Relaxed structures: Fe3NiB2

A uniaxial stress strained Fe3NiB2 along [001]. Positive strain is tensile. Indices refer to the conventional cell of the ordered crystal (Fmm2). On the tetragonal axes of the simpler crystal in which Fe and Ni aren't told apart, [001] is of the type <110>. The atoms and the rest of the lattice relaxed, so that the only stress is the imposed one.

Fe3NiB2 (Fmm2), -1% uniaxial strain along [001], spin-polarized, relaxed in PBEsol (VASP):
{"group": "Fmm2", "cell": {"a": 4.182, "b": 7.053, "c": 7.022}, "sites": [["B", "8b", 0.25, 0.25, 0.2501], ["Fe", "4a", 0, 0, 0.3328], ["Fe", "8c", 0, 0.1637, 0.0004], ["Ni", "4a", 0, 0, 0.6661]]}

Fe3NiB2 (Fmm2), -2% uniaxial strain along [001], spin-polarized, relaxed in PBEsol (VASP):
{"group": "Fmm2", "cell": {"a": 4.2, "b": 7.068, "c": 6.951}, "sites": [["B", "8b", 0.25, 0.25, 0.2502], ["Fe", "4a", 0, 0, 0.3317], ["Fe", "8c", 0, 0.1635, 0.0006], ["Ni", "4a", 0, 0, 0.6667]]}

Fe3NiB2 (Fmm2), -3% uniaxial strain along [001], spin-polarized, relaxed in PBEsol (VASP):
{"group": "Fmm2", "cell": {"a": 4.218, "b": 7.083, "c": 6.88}, "sites": [["B", "8b", 0.25, 0.25, 0.2503], ["Fe", "4a", 0, 0, 0.3306], ["Fe", "8c", 0, 0.1633, 0.0008], ["Ni", "4a", 0, 0, 0.6673]]}

Fe3NiB2 (Fmm2), -3% uniaxial strain along [001], other dimensions held, spin-polarized, relaxed in PBEsol (VASP):
{"group": "Fmm2", "cell": {"a": 4.164, "b": 7.036, "c": 6.88}, "sites": [["B", "8b", 0.25, 0.25, 0.2503], ["Fe", "4a", 0, 0, 0.3318], ["Fe", "8c", 0, 0.163, 0.0007], ["Ni", "4a", 0, 0, 0.6662]]}
